Relaxed structures: Na5MnO4

The amount of N in Na5MnO4 was varied, by putting it in place of one O atom (site 1 of 3) in cells of 40 and 20 atoms. In each cell the atoms and the lattice relaxed.

Na5MnO4 (Pmn21), spin-polarized, relaxed in PBE (Quantum ESPRESSO):
{"group": "Pmn2_1", "cell": {"a": 7.85, "b": 6.068, "c": 5.881}, "sites": [["Mn", "2a", 0, 0.826, 0.9953], ["Na", "2a", 0, 0.3203, 0.7403], ["Na", "4b", 0.1788, 0.9289, 0.435], ["Na", "4b", 0.1986, 0.3931, 0.2465], ["O", "2a", 0, 0.1215, 0.1145], ["O", "2a", 0, 0.7151, 0.6939], ["O", "4b", 0.2229, 0.7427, 0.0929]]}

N substituting for O (site 1 of 3) in Na5MnO4 (Pmn21), 6.25% N, spin-polarized, relaxed in PBE (Quantum ESPRESSO):
40
Lattice="0 6.1147 5.9419 0 -6.0448 5.8698 7.8414 -0.035 -5.9059" pbc="T T T"
Na 6.41 -0.423 -3.362
O 5.642 1.619 -2.368
O 7.828 -1.724 -1.808
Na 5.501 -2.383 -1.552
Na 7.835 1.944 -1.509
Na 2.5 0.467 -0.351
Na 5.342 0.467 -0.351
Mn 7.816 -1.073 -0.032
O 1.788 -1.583 0.534
O 6.054 -1.583 0.534
O 6.13 4.503 0.566
O 0.023 0.726 0.692
O 7.819 0.726 0.692
O 3.921 1.742 1.176
Na 6.289 -3.704 1.431
Na 3.921 -1.953 1.448
Na 3.921 4.142 1.376
Na 1.561 2.405 1.491
Na 6.28 2.405 1.491
Na 1.389 -0.413 2.554
Na 6.452 -0.413 2.554
Mn 3.921 -5.045 2.931
Mn 3.921 1.077 2.95
O 2.2 -4.426 3.502
O 2.168 1.579 3.527
O 5.673 1.579 3.527
N 3.921 5.449 3.472
O 3.921 -0.718 3.645
Na 0.006 -4.101 4.361
Na 2.349 -2.341 4.401
Na 5.492 -2.341 4.401
Na 2.34 3.732 4.39
Na 2.503 0.431 5.515
Na 5.338 0.431 5.515
Mn 0.025 5.042 5.909
O 1.712 -1.542 6.435
O 3.921 1.581 7.112
Na 1.553 2.41 7.373
Na 1.431 -0.353 8.449
O 0.013 -1.654 10.003

N substituting for O (site 1 of 3) in Na5MnO4 (Pmn21), 12.5% N, spin-polarized, relaxed in PBE (Quantum ESPRESSO):
20
Lattice="0 -0.067 -5.9299 0 -6.0922 -0.0691 -7.8278 0 0" pbc="T T T"
O -6.078 -1.667 -5.415
O -1.75 -1.667 -5.415
O 0 -5.445 -5.291
O -3.914 -4.591 -4.757
Na -3.914 -2.016 -4.557
Na -6.274 -3.765 -4.489
Na -1.554 -3.765 -4.489
Na -6.407 -0.442 -3.386
Na -1.421 -0.442 -3.386
Mn -3.914 -5.102 -2.998
N -3.914 -0.681 -2.473
O -5.636 -4.488 -2.418
O -2.192 -4.488 -2.418
O 0 -1.718 -1.817
Na 0 -4.146 -1.559
Na -5.502 -2.373 -1.565
Na -2.326 -2.373 -1.565
Na -5.351 -5.659 -0.428
Na -2.477 -5.659 -0.428
Mn 0 -1.091 -0.037
